Relaxed structures: LaAuGa5

One point defect at a time was put into LaAuGa5: La-on-Ga antisite (12-fold site); Au vacancy. The perfect cell has 28 atoms. Its lattice was held, and the atoms relaxed.

LaAuGa5 (P4/mmm), relaxed in r2SCAN (VASP):
{"group": "P4/mmm", "cell": {"a": 4.519, "c": 7.038}, "sites": [["Au", "1b", 0, 0, 0.5], ["Ga", "1c", 0.5, 0.5, 0], ["Ga", "4i", 0, 0.5, 0.2981], ["La", "1a", 0, 0, 0]]}

LaAuGa5 (P4/mmm), relaxed in PBEsol (VASP):
{"group": "P4/mmm", "cell": {"a": 4.477, "c": 6.984}, "sites": [["Au", "1b", 0, 0, 0.5], ["Ga", "1c", 0.5, 0.5, 0], ["Ga", "4i", 0, 0.5, 0.2961], ["La", "1a", 0, 0, 0]]}

A neutral La-on-Ga antisite (12-fold site) in LaAuGa5 (P4/mmm), 28-atom cell, relaxed in r2SCAN (VASP):
{"group": "I4mm", "cell": {"a": 9.039, "c": 14.076}, "sites": [["Au", "8c", 0.2474, 0.2474, 0.0021], ["Ga", "2a", 0, 0, 0.7405], ["Ga", "4b", 0, 0.5, 0.3057], ["Ga", "8d", 0, 0.2182, 0.4004], ["Ga", "8d", 0, 0.224, 0.9054], ["Ga", "8d", 0, 0.2403, 0.5959], ["Ga", "8d", 0, 0.3538, 0.1038], ["La", "2a", 0, 0, 0.0899], ["La", "8c", 0.248, 0.248, 0.7516]]}

A neutral La-on-Ga antisite (12-fold site) in LaAuGa5 (P4/mmm), 28-atom cell, relaxed in PBEsol (VASP):
{"group": "I4mm", "cell": {"a": 8.954, "c": 13.967}, "sites": [["Au", "8c", 0.2469, 0.2469, 0.0027], ["Ga", "2a", 0, 0, 0.7567], ["Ga", "4b", 0, 0.5, 0.296], ["Ga", "8d", 0, 0.2238, 0.4004], ["Ga", "8d", 0, 0.2315, 0.9043], ["Ga", "8d", 0, 0.2321, 0.5994], ["Ga", "8d", 0, 0.3535, 0.1022], ["La", "2a", 0, 0, 0.0883], ["La", "8c", 0.2493, 0.2493, 0.7514]]}

A neutral Au vacancy in LaAuGa5 (P4/mmm), 28-atom cell, relaxed in r2SCAN (VASP):
{"group": "I4/mmm", "cell": {"a": 9.039, "c": 14.076}, "sites": [["Au", "2b", 0, 0, 0.5], ["Au", "4c", 0, 0.5, 0], ["Ga", "8f", 0.25, 0.25, 0.25], ["Ga", "16n", 0, 0.2252, 0.0911], ["Ga", "16n", 0, 0.2545, 0.4003], ["La", "4d", 0, 0.5, 0.25], ["La", "4e", 0, 0, 0.2551]]}

A neutral Au vacancy in LaAuGa5 (P4/mmm), 28-atom cell, relaxed in PBEsol (VASP):
{"group": "I4/mmm", "cell": {"a": 8.954, "c": 13.967}, "sites": [["Au", "2b", 0, 0, 0.5], ["Au", "4c", 0, 0.5, 0], ["Ga", "8f", 0.25, 0.25, 0.25], ["Ga", "16n", 0, 0.2276, 0.0928], ["Ga", "16n", 0, 0.254, 0.399], ["La", "4d", 0, 0.5, 0.25], ["La", "4e", 0, 0, 0.2545]]}
